Tetragonal TiCuAl from first principles

This crystal was built from VCuAl (P4/nmm) by replacing V by Ti.

Structure relaxed by r2SCAN in our DFT code. Relaxed separately: PBEsol (our DFT code).

Computing times, on virtual CPUs of a shared AMD EPYC server
Method | k-points | One run
r2SCAN (our DFT code) | 11×11×4 | 34 s on 1 CPU
PBEsol (our DFT code) | 11×11×4 | 29 s on 1 CPU
r2SCAN-L (VASP) | 11×11×4 | not given
r2SCAN+SOC (our DFT code) | 11×11×4 | 94 s on 1 CPU
HSE06 (our DFT code) | 9×9×3 | 45 s on 2 CPUs
HISS (our DFT code) | 9×9×3 | 47 s on 2 CPUs
One run is the wall time to compute the 6-atom cell from scratch, at fixed geometry with those k-points, plus any analysis of its bands, orbitals and charges, which differs between methods.

The cell's proportions changed by 39% as it relaxed. The plasma energy is the unscreened one, from the bands' slopes on the Fermi surface, which was sampled on a fine grid of its own, and not on the k-mesh. It is not the plasmon's energy, which is shifted by transitions between bands. Among metals that have been measured, Drude fits to optical data mostly come within 10% of such values for simple and noble metals. They are up to about 40% lower for transition metals and their compounds, and lower still for strongly correlated ones. The mean over directions is a root mean square. The resistivity is only the part that phonons cause in a perfect, ordered crystal, by the Boltzmann equation with harmonic phonons and no thermal expansion. In tests, half of 74 compounds measured 1.1 to 2 times r2SCAN's value, or 1.2 to 2.1 times PBEsol's, in part from their defects. A quarter measured more, carbides often several times as much, and a few about a third less than was computed. The mean over directions is the inverse of the mean conductivity, and is near a polycrystal's value.

The crystal is tetragonal (P4/nmm). Its primitive cell in extended XYZ format, in Å:
6
Lattice="2.8436 0 0 0 2.8436 0 0 0 10.7182" pbc="T T T"
Al 1.422 0 7.627
Al 0 1.422 3.092
Ti 1.422 0 1.054
Ti 0 1.422 9.664
Cu 1.422 0 4.623
Cu 0 1.422 6.095

At 0 K, r2SCAN finds no imaginary vibration in a supercell of 300 atoms.

Property | r2SCAN | PBEsol
Formation energy (eV/atom) | −0.260 | −0.245
Volume per atom (Å³) | 14.44 | 14.23
Resistivity from phonons at 300 K (mean over directions), in μΩ cm | 35.0 | 28.5
Drude plasma energy (mean over directions), in eV | 3.88 | 3.97

It has no band gap in r2SCAN, and the states at the Fermi level are mainly Ti d. It has none in HSE06 or HISS either.